Relaxed structures: ScMnRh2

In ScMnRh2, one Sc atom in 8 was replaced by Ti or Zr. All runs used one cell of 32 atoms, in which the atoms and the lattice relaxed.

ScMnRh2 (P4/mmm), spin-polarized, relaxed in r2SCAN:
{"group": "P4/mmm", "cell": {"a": 4.383, "c": 3.158}, "sites": [["Mn", "1c", 0.5, 0.5, 0], ["Rh", "2e", 0, 0.5, 0.5], ["Sc", "1a", 0, 0, 0]]}

Ti substituting for Sc in ScMnRh2 (P4/mmm), 1 in 8, spin-polarized, relaxed in r2SCAN:
{"group": "I4/mmm", "cell": {"a": 8.747, "c": 12.606}, "sites": [["Mn", "8f", 0.25, 0.25, 0.25], ["Mn", "8h", 0.2497, 0.2497, 0.5], ["Rh", "16n", 0, 0.2446, 0.122], ["Rh", "16n", 0, 0.2509, 0.3747], ["Sc", "2b", 0, 0, 0.5], ["Sc", "4c", 0, 0.5, 0], ["Sc", "4d", 0, 0.5, 0.25], ["Sc", "4e", 0, 0, 0.2497], ["Ti", "2a", 0, 0, 0]]}

Ti substituting for Sc in ScMnRh2 (P4/mmm), 1 in 8, spin-polarized, relaxed in PBEsol:
{"group": "I4/mmm", "cell": {"a": 8.64, "c": 12.509}, "sites": [["Mn", "8f", 0.25, 0.25, 0.25], ["Mn", "8h", 0.2498, 0.2498, 0.5], ["Rh", "16n", 0, 0.245, 0.1221], ["Rh", "16n", 0, 0.2509, 0.3747], ["Sc", "2b", 0, 0, 0.5], ["Sc", "4c", 0, 0.5, 0], ["Sc", "4d", 0, 0.5, 0.25], ["Sc", "4e", 0, 0, 0.2499], ["Ti", "2a", 0, 0, 0]]}

Zr substituting for Sc in ScMnRh2 (P4/mmm), 1 in 8, spin-polarized, relaxed in r2SCAN:
{"group": "I4/mmm", "cell": {"a": 8.776, "c": 12.687}, "sites": [["Mn", "8f", 0.25, 0.25, 0.25], ["Mn", "8h", 0.2487, 0.2487, 0.5], ["Rh", "16n", 0, 0.2493, 0.1252], ["Rh", "16n", 0, 0.2508, 0.375], ["Sc", "2b", 0, 0, 0.5], ["Sc", "4c", 0, 0.5, 0], ["Sc", "4d", 0, 0.5, 0.25], ["Sc", "4e", 0, 0, 0.2522], ["Zr", "2a", 0, 0, 0]]}

Zr substituting for Sc in ScMnRh2 (P4/mmm), 1 in 8, spin-polarized, relaxed in PBEsol:
{"group": "I4/mmm", "cell": {"a": 8.668, "c": 12.588}, "sites": [["Mn", "8f", 0.25, 0.25, 0.25], ["Mn", "8h", 0.2488, 0.2488, 0.5], ["Rh", "16n", 0, 0.2496, 0.1255], ["Rh", "16n", 0, 0.2507, 0.375], ["Sc", "2b", 0, 0, 0.5], ["Sc", "4c", 0, 0.5, 0], ["Sc", "4d", 0, 0.5, 0.25], ["Sc", "4e", 0, 0, 0.2521], ["Zr", "2a", 0, 0, 0]]}
